Magnetic moments of CaGd2O4 (Fd-3m)

The starting structure is Materials Project mp-752679.

VASP relaxed the atoms and the lattice in PBE+U, with PBE PAW potentials (O, Ca_pv, Gd), a 520 eV cutoff, Gaussian smearing of 0.05 eV, U = 6 eV on Gd f and 4×4×4 k-points along the computed cell's own vectors. The spins are collinear and spin–orbit coupling is left out, so no moment has an orbital part. An atom's moment is the part within a sphere round it, so the atoms' moments needn't add up to the cell's. In a test, a search of spin orders like the one below ended with antiparallel spins for three in four known antiferromagnets, and with parallel ones for seven in eight ferromagnets.

Computing times, on virtual CPUs of a shared server
Method | k-points | Work | Runs | Total CPU time
PBE+U (VASP) | 4×4×4 | 1 cell of 14 atoms, relaxed | 5 | 21 h
A total includes any relaxation, mostly from another method's geometry, and further runs for band edges, spin states, other properties or references, whose cells and meshes can differ.

The PBE+U formation energy is against the pure elements, each relaxed by the same method. It includes the fitted corrections of Wang et al. (2021) that the Materials Project uses: −0.687 eV for each O. In a test on known compounds, such values lay typically 0.05 eV per atom from measured enthalpies, and over 0.18 in one case of ten. It doesn't show whether the crystal is stable against other compounds.

Net spin moment of the 14-atom cell: PBE+U gives 28.00 μB
Formation energy: PBE+U gives −3.656 eV/atom
Volume: PBE+U gives 16.84 Å³ per atom

In PBE+U the state given has parallel spins, and a gap at the computed k-points. Its spins started with sizes of 7 μB on Gd. The crystal was first relaxed from a start with parallel spins, and two other patterns of signs were then tried at that geometry. The first state is the one given. The nearest other had antiparallel spins that cancel, and lay within 1 meV per atom of Gd of it, above or below. So small a difference leaves the true order open. The relaxation kept the symmetry of the atoms and their starting spins. Any distortions of under 0.02 Å were then averaged out.

The crystal is cubic, Fd-3m (No. 227, origin choice 1), with a = 9.806 Å. These and the sites are of the conventional cell, and the computed one has 14 atoms.

Element | Site | Position | Spin moment in PBE+U (μB)
O | 32e | 0.1132, 0.1132, 0.3868 | −0.03
Ca | 8a | 0, 0, 0 | 0.00
Gd | 16d | 0.1250, 0.1250, 0.6250 | 6.84